Orthorhombic W3Mo5N8 from first principles

W3Mo5N8 was derived from W3Mo5N8 (Pm; itself made from MoN by substitution) by rearranging the Mo and W atoms into a pattern of space group Pmm2.

How was it computed?
r2SCAN: meta-GGA DFT (our DFT code), gave the structure
LDA: plane-wave DFT (our DFT code), relaxed for itself
PET-OMat-S: machine-learned potential, relaxed for itself

Computing times, on virtual CPUs of a shared Intel Xeon (Granite Rapids) server
Method | k-points | One run
r2SCAN (our DFT code) | 7×11×3 | 2.3 min on 2 CPUs
r2SCAN (VASP) | 7×11×3 | not given
LDA (our DFT code) | 7×11×3 | 3 min on 1 CPU
r2SCAN+SOC (our DFT code) | 7×11×3 | 13 min on 2 CPUs
PET-OMat-S | n/a | under 1 s on 1 CPU
One run is the wall time to compute the 16-atom cell from scratch, at fixed geometry with those k-points, plus any analysis of its bands, orbitals and charges, which differs between methods.

The density of states is a broadened average over interpolated bands, and can be 20% or more from the value at the Fermi level itself. The k-mesh alone can make changes of about 3% in the density of states, so its trend here is hardly resolved.

Where are the atoms?
{"space_group": "Pmm2 (No. 25)", "abc_angstrom": [2.838, 11.466, 4.929], "angles": [90, 90, 90], "sites": [["N", "2h", 0.5, 0.3789, 0.1728], ["N", "2g", 0, 0.1206, 0.3358], ["N", "2g", 0, 0.379, 0.6679], ["N", "2h", 0.5, 0.1181, 0.837], ["Mo", "1b", 0, 0.5, 0.005], ["Mo", "2g", 0, 0.2514, 0.0018], ["Mo", "1d", 0.5, 0.5, 0.5021], ["Mo", "1c", 0.5, 0, 0.5035], ["W", "2h", 0.5, 0.2507, 0.5036], ["W", "1a", 0, 0, 0.0035]]}

What does the calculation predict?
Property | r2SCAN | LDA | PET-OMat-S
Formation energy (eV/atom) | −0.414 | −0.729 | −0.403
Volume per atom (Å³) | 10.03 | 9.71 | 10.15
Bulk modulus (GPa) | n/a | 412 | 367
Density of states within 0.4 eV of E_F (states/eV per atom) | 0.35 | 0.37 | n/a

It has no band gap in r2SCAN, and the states at the Fermi level are mainly Mo d and W d.

What is known of its stability?
At 0 K, LDA finds no imaginary vibration at the zone centre. In r2SCAN another ordering, of space group Pmm2, lies 49 meV/atom lower.